Magnetic moments of Sr2InMnGe2 (Pnma)

The starting structure is that of LiSr2InGe2 (Pnma), with Li replaced by Mn.

VASP relaxed the atoms and the lattice in PBE, with PBE PAW potentials (Mn_pv, Ge_d, Sr_sv, In_d), a 520 eV cutoff, Gaussian smearing of 0.1 eV and 4×6×2 k-points along the computed cell's own vectors. The spins are collinear and spin–orbit coupling is left out, so no moment has an orbital part. An atom's moment is the part within a sphere round it, so the atoms' moments needn't add up to the cell's. In a test, such moments on V to Ni lay typically 0.2 to 0.4 μB from measured ordered moments. In a test, a search of spin orders like the one below ended with antiparallel spins for three in four known antiferromagnets, and with parallel ones for seven in eight ferromagnets.

Computing times, on virtual CPUs of a shared server
Method | k-points | Work | Runs | Total CPU time
PBE (VASP) | 4×6×2 | 1 cell of 24 atoms, relaxed | 7 | 23 h
A total includes any relaxation, mostly from another method's geometry, and further runs for band edges, spin states, other properties or references, whose cells and meshes can differ.

The PBE formation energy is against the pure elements, each relaxed by the same method, and has no fitted corrections. In a test on known compounds, such values lay typically 0.05 eV per atom from measured enthalpies, and over 0.18 in one case of ten. It doesn't show whether the crystal is stable against other compounds.

Net spin moment of the 24-atom cell: PBE gives 14.79 μB
Formation energy: PBE gives −0.345 eV/atom
Volume: PBE gives 25.33 Å³ per atom

In PBE the state given has parallel spins, and no gap or one of under 0.1 eV. Its spins started with sizes of 4 μB on Mn. The crystal was first relaxed from a start with parallel spins, and two other patterns of signs were then tried at that geometry. The first state is the one given. The nearest other had antiparallel spins that cancel, and lay 30 meV per atom of Mn above it. An order that wasn't tried may lie lower. The relaxation kept the symmetry of the atoms and their starting spins. Any distortions of under 0.02 Å were then averaged out.

The crystal is orthorhombic, Pnma (No. 62), with a = 7.083 Å, b = 4.692 Å, c = 18.290 Å. These and the sites are of the conventional cell, and the computed one has 24 atoms.

Element | Site | Position | Spin moment in PBE (μB)
Mn | 4c | 0.0038, 1/4, 0.9275 | 3.48
Ge | 4c | 0.3322, 1/4, 0.4487 | −0.07
Ge | 4c | 0.2352, 1/4, 0.6769 | −0.05
Sr | 4c | 0.3384, 1/4, 0.0604 | 0.02
Sr | 4c | 0.4751, 1/4, 0.2806 | 0.01
In | 4c | 0.1590, 3/4, 0.3488 | 0.00